Relaxed structures: HfTi2SiO8

Biaxial strain was applied to HfTi2SiO8 in the (001) plane. Positive strain is tensile. Indices refer to the conventional cell of the ordered crystal (C2/m). The atoms and the rest of the lattice relaxed, so that the only stress is the imposed one.

HfTi2SiO8 (C2/m), -2% biaxial strain in the (001) plane, relaxed in PBE (VASP):
{"group": "C2/m", "cell": {"a": 8.879, "b": 5.866, "c": 4.719, "beta": 91.01}, "sites": [["Hf", "2b", 0, 0.5, 0], ["O", "4i", 0.1406, 0.5, 0.6584], ["O", "4i", 0.1492, 0, 0.7096], ["O", "8j", 0.101, 0.2177, 0.1819], ["Si", "2a", 0, 0, 0], ["Ti", "4f", 0.25, 0.25, 0.5]]}

HfTi2SiO8 (C2/m), -1% biaxial strain in the (001) plane, relaxed in PBE (VASP):
{"group": "C2/m", "cell": {"a": 8.97, "b": 5.926, "c": 4.669, "beta": 91.04}, "sites": [["Hf", "2b", 0, 0.5, 0], ["O", "4i", 0.1432, 0.5, 0.6614], ["O", "4i", 0.1511, 0, 0.7131], ["O", "8j", 0.0987, 0.2178, 0.1854], ["Si", "2a", 0, 0, 0], ["Ti", "4f", 0.25, 0.25, 0.5]]}

HfTi2SiO8 (C2/m), +1% biaxial strain in the (001) plane, relaxed in PBE (VASP):
{"group": "C2/m", "cell": {"a": 9.151, "b": 6.046, "c": 4.569, "beta": 91.08}, "sites": [["Hf", "2b", 0, 0.5, 0], ["O", "4i", 0.1476, 0.5, 0.6663], ["O", "4i", 0.1539, 0, 0.7188], ["O", "8j", 0.0949, 0.2183, 0.1912], ["Si", "2a", 0, 0, 0], ["Ti", "4f", 0.25, 0.25, 0.5]]}

HfTi2SiO8 (C2/m), +2% biaxial strain in the (001) plane, relaxed in PBE (VASP):
{"group": "C2/m", "cell": {"a": 9.242, "b": 6.106, "c": 4.52, "beta": 91.08}, "sites": [["Hf", "2b", 0, 0.5, 0], ["O", "4i", 0.1492, 0.5, 0.668], ["O", "4i", 0.1546, 0, 0.7207], ["O", "8j", 0.0937, 0.2187, 0.1933], ["Si", "2a", 0, 0, 0], ["Ti", "4f", 0.25, 0.25, 0.5]]}

HfTi2SiO8 (C2/m), +2% biaxial strain in the (001) plane, other dimensions held, relaxed in PBE (VASP):
{"group": "C2/m", "cell": {"a": 9.242, "b": 6.106, "c": 4.619, "beta": 91.09}, "sites": [["Hf", "2b", 0, 0.5, 0], ["O", "4i", 0.1484, 0.5, 0.6674], ["O", "4i", 0.1548, 0, 0.7165], ["O", "8j", 0.0943, 0.2186, 0.19], ["Si", "2a", 0, 0, 0], ["Ti", "4f", 0.25, 0.25, 0.5]]}
